Crystal record: Na3LiCu4O4 (Imm2)

This crystal was modelled from LiCuO (Cmme; itself made from Cu2O by substitution) by relaxing it anew from a structure of space group I4/mmm, then replacing 75% of the Li by Na in an ordered pattern.

How was it computed?
Our DFT code relaxed the cell in PBEsol, with our DFT code's soft PAW datasets, plane waves to 420 eV, Gaussian smearing of 0.02 eV. That geometry also served for the hybrid HSE06+D4 (our DFT code) and local-orbital PBEsol+U (SIESTA; U = 5.5 eV on Cu 3d).

Computing times, on virtual CPUs of a shared Intel Xeon (Granite Rapids) server
Method | k-points | One run
PBEsol (our DFT code) | 7×7×7 | 3.8 min on 1 CPU
PBEsol+U (SIESTA) | 7×7×7 | not given
r2SCAN (our DFT code) | 7×7×7 | 2.2 min on 2 CPUs
HSE06+D4 (our DFT code) | 4×4×4 | 90 s on 6 CPUs
One run is the wall time to compute the 12-atom cell from scratch, at fixed geometry with those k-points, plus any analysis of its bands, orbitals and charges, which differs between methods.

Where are the atoms?
data_Na3LiCu4O4
_symmetry_space_group_name_H-M 'Imm2'
_symmetry_Int_Tables_number 44
_cell_length_a 4.616
_cell_length_b 8.451
_cell_length_c 8.689
_cell_angle_alpha 90
_cell_angle_beta 90
_cell_angle_gamma 90
loop_
_atom_site_label
_atom_site_fract_x
_atom_site_fract_y
_atom_site_fract_z
Na1 0 0.1765 0.4969
Li1 0.5 0 0.3574
Na2 0 0.5 0.1823
O1 0 0.3064 0.9944
O2 0 0 0.2921
O3 0 0 0.7028
Cu1 0 0.1551 0.8464
Cu2 0 0.1528 0.145

What does the calculation predict?
Property | Method and value
Band gap (eV) | PBEsol gives 1.37, HSE06+D4 gives 2.59, PBEsol+U gives 1.71
Formation energy (eV/atom) | PBEsol gives −1.003
Volume per atom (Å³) | PBEsol gives 14.12
Harmonic-mean electron mass (m_e) | PBEsol gives 0.630, PBEsol+U gives 0.661
Harmonic-mean hole mass (m_e) | PBEsol gives 3.03

In PBEsol the gap is indirect; the valence edge is mainly O p and Cu d.

What is known of its stability?
At 0 K, PBEsol finds it unstable, with imaginary vibration at the zone centre (down to 150i cm⁻¹).